Relaxed structures: InGaAl2P2Sb2

In InGaAl2P2Sb2, a fraction x of the Sb atoms was replaced by As. Every composition used one cell of 8 atoms with 2 of these sites, and the atoms and the lattice relaxed.

InGaAl2P2Sb2 (Cm), relaxed in r2SCAN+rVV10 (VASP):
{"group": "Cm", "cell": {"a": 15.421, "b": 4.148, "c": 7.209, "beta": 117.38}, "sites": [["Al", "2a", 0.2477, 0.5, 0.0684], ["Al", "2a", 0.4855, 0, 0.1279], ["Ga", "2a", 0.0143, 0, 0.7004], ["In", "2a", 0.2496, 0, 0.5996], ["P", "2a", 0.0683, 0.5, 0.9059], ["P", "2a", 0.3084, 0, 0.9894], ["Sb", "2a", 0.0506, 0, 0.3771], ["Sb", "2a", 0.3254, 0.5, 0.481]]}

InGaAl2P2SbAs (Cm), relaxed in PBEsol (VASP):
{"group": "Cm", "cell": {"a": 15.185, "b": 4.06, "c": 7.067, "beta": 117.59}, "sites": [["Al", "2a", 0.2496, 0.5, 0.0644], ["Al", "2a", 0.4937, 0, 0.1508], ["As", "2a", 0.048, 0, 0.3797], ["Ga", "2a", 0.0138, 0, 0.6926], ["In", "2a", 0.2399, 0, 0.5893], ["P", "2a", 0.0696, 0.5, 0.9064], ["P", "2a", 0.3128, 0, 0.9894], ["Sb", "2a", 0.3225, 0.5, 0.4772]]}

InGaAl2P2SbAs (Cm), relaxed in r2SCAN+rVV10 (VASP):
{"group": "Cm", "cell": {"a": 15.184, "b": 4.055, "c": 7.064, "beta": 117.52}, "sites": [["Al", "2a", 0.0064, 0.5, 0.8489], ["Al", "2a", 0.2505, 0, 0.935], ["As", "2a", 0.4517, 0.5, 0.6212], ["Ga", "2a", 0.4866, 0.5, 0.3089], ["In", "2a", 0.26, 0.5, 0.4101], ["P", "2a", 0.1871, 0.5, 0.0098], ["P", "2a", 0.4303, 0, 0.0936], ["Sb", "2a", 0.1776, 0, 0.5227]]}

InGaAl2P2As2 (Cm), relaxed in r2SCAN (VASP):
{"group": "Cm", "cell": {"a": 14.884, "b": 3.999, "c": 6.933, "beta": 117.63}, "sites": [["Al", "2a", 0.2494, 0.5, 0.4201], ["Al", "2a", 0.4933, 0, 0.8334], ["As", "2a", 0.0528, 0, 0.7226], ["As", "2a", 0.322, 0.5, 0.1697], ["Ga", "2a", 0.0064, 0, 0.3328], ["In", "2a", 0.2492, 0, 0.9125], ["P", "2a", 0.0652, 0.5, 0.2279], ["P", "2a", 0.3116, 0, 0.6308]]}

InGaAl2P2As2 (Cm), relaxed in PBEsol (VASP):
{"group": "Cm", "cell": {"a": 14.855, "b": 3.995, "c": 6.92, "beta": 117.61}, "sites": [["Al", "2a", 0.2494, 0.5, 0.4207], ["Al", "2a", 0.4931, 0, 0.8336], ["As", "2a", 0.0526, 0, 0.7216], ["As", "2a", 0.3223, 0.5, 0.1698], ["Ga", "2a", 0.0068, 0, 0.332], ["In", "2a", 0.249, 0, 0.9129], ["P", "2a", 0.0652, 0.5, 0.228], ["P", "2a", 0.3113, 0, 0.6312]]}

InGaAl2P2As2 (Cm), relaxed in r2SCAN+rVV10 (VASP):
{"group": "Cm", "cell": {"a": 14.851, "b": 3.989, "c": 6.915, "beta": 117.62}, "sites": [["Al", "2a", 0.2492, 0.5, 0.4195], ["Al", "2a", 0.4931, 0, 0.8335], ["As", "2a", 0.0528, 0, 0.723], ["As", "2a", 0.3223, 0.5, 0.1698], ["Ga", "2a", 0.0067, 0, 0.3335], ["In", "2a", 0.2491, 0, 0.9123], ["P", "2a", 0.0652, 0.5, 0.228], ["P", "2a", 0.3115, 0, 0.6302]]}
